Crystal record: TiNi15Al4 (P4/mmm)

The starting structure is Materials Project mp-1217285.

VASP relaxed the atoms and the lattice in PBE, with PBE PAW potentials (Al, Ti_pv, Ni_pv), a 520 eV cutoff, Gaussian smearing of 0.1 eV and 8×8×2 k-points along the computed cell's own vectors. The spins are collinear and spin–orbit coupling is left out, so no moment has an orbital part. An atom's moment is the part within a sphere round it, so the atoms' moments needn't add up to the cell's.

Computing times, on virtual CPUs of a shared Intel Xeon server
Method | k-points | Work | Runs | Total CPU time
PBE (VASP) | 8×8×2 | 1 cell of 20 atoms, relaxed | 2 | 2.6 h
A total includes any relaxation, mostly from another method's geometry, and further runs for band edges, spin states, other properties or references, whose cells and meshes can differ.

The PBE formation energy is against the pure elements, each relaxed by the same method, and has no fitted corrections. In a test on known compounds, such values lay typically 0.05 eV per atom from measured enthalpies, and over 0.18 in one case of ten. It doesn't show whether the crystal is stable against other compounds.

The crystal is tetragonal (P4/mmm). Its 20-atom cell in POSCAR format:
TiNi15Al4
1.0
3.5718 0 0
0 3.5718 0
0 0 17.7521
Al Ti Ni
4 1 15
Direct
0 0 0.2024
0 0 0.4004
0 0 0.5996
0 0 0.7976
0 0 0
0.5 0.5 0
0.5 0.5 0.2017
0.5 0.5 0.4005
0.5 0.5 0.5995
0.5 0.5 0.7983
0.5 0 0.1019
0.5 0 0.3011
0.5 0 0.5
0.5 0 0.6989
0.5 0 0.8981
0 0.5 0.1019
0 0.5 0.3011
0 0.5 0.5
0 0.5 0.6989
0 0.5 0.8981

Spin moments in μB, in the same order of atoms:
PBE: −0.01 −0.01 −0.01 −0.01 −0.06 0.07 0.20 0.27 0.27 0.20 0.12 0.24 0.27 0.24 0.12 0.12 0.24 0.27 0.24 0.12

Net spin moment of the 20-atom cell: PBE gives 2.64 μB
Formation energy: PBE gives −0.448 eV/atom
Volume: PBE gives 11.32 Å³ per atom

In PBE the state given has parallel spins, and no gap or one of under 0.1 eV. Its spins started with sizes of 1.5 μB on Ni. The crystal was relaxed from a start with parallel spins. No other order was tried, so the true one is left open. The relaxation kept the symmetry of the atoms and their starting spins. Any distortions of under 0.02 Å were then averaged out.